Relaxed structures: CuAlTe2

One point defect at a time was put into CuAlTe2: Cu vacancy; Te-on-Cu antisite; Cu-on-Te antisite. The perfect cell has 36 atoms. Its lattice was held, and the atoms relaxed.

CuAlTe2 (P-3m1), relaxed in PBEsol (Quantum ESPRESSO):
{"group": "P-3m1", "cell": {"a": 3.956, "c": 6.452}, "sites": [["Al", "1a", 0, 0, 0], ["Cu", "1b", 0, 0, 0.5], ["Te", "2d", "1/3", "2/3", 0.2582]]}

A neutral Cu vacancy in CuAlTe2 (P-3m1), 36-atom cell, relaxed in PBEsol (Quantum ESPRESSO):
{"group": "R-3m", "cell": {"a": 11.867, "c": 19.355}, "sites": [["Al", "3b", 0, 0, 0.5], ["Al", "6c", 0, 0, 0.1605], ["Al", "18g", 0, 0.3399, 0.5], ["Cu", "6c", 0, 0, 0.3343], ["Cu", "18f", 0, 0.3328, 0], ["Te", "18h", 0.1101, 0.555, 0.2523], ["Te", "18h", 0.1101, 0.2203, 0.2523], ["Te", "18h", 0.1109, 0.5555, 0.5866]]}

A neutral Te-on-Cu antisite in CuAlTe2 (P-3m1), 36-atom cell, relaxed in PBEsol (Quantum ESPRESSO):
{"group": "R-3m", "cell": {"a": 11.867, "c": 19.355}, "sites": [["Al", "3b", 0, 0, 0.5], ["Al", "6c", 0, 0, 0.1786], ["Al", "18g", 0, 0.3187, 0.5], ["Cu", "6c", 0, 0, 0.3271], ["Cu", "18f", 0, 0.3277, 0], ["Te", "3a", 0, 0, 0], ["Te", "18h", 0.1023, 0.5512, 0.577], ["Te", "18h", 0.1048, 0.5524, 0.9207], ["Te", "18h", 0.1096, 0.2193, 0.5886]]}

A neutral Cu-on-Te antisite in CuAlTe2 (P-3m1), 36-atom cell, relaxed in PBEsol (Quantum ESPRESSO):
{"group": "R3m", "cell": {"a": 11.867, "c": 19.355}, "sites": [["Al", "9b", 0.2124, 0.4249, 0.4497], ["Al", "9b", 0.2199, 0.4399, 0.116], ["Al", "9b", 0.221, 0.1105, 0.1146], ["Cu", "3a", 0, 0, 0.7936], ["Cu", "9b", 0.14, 0.07, 0.9029], ["Cu", "9b", 0.2205, 0.4409, 0.9526], ["Cu", "9b", 0.2211, 0.1106, 0.6135], ["Te", "3a", 0, 0, 0.2027], ["Te", "3a", 0, 0, 0.5339], ["Te", "9b", 0.1074, 0.2148, 0.0289], ["Te", "9b", 0.1078, 0.2155, 0.7035], ["Te", "9b", 0.1101, 0.2202, 0.3634], ["Te", "18c", 0.0003, 0.3362, 0.5391]]}
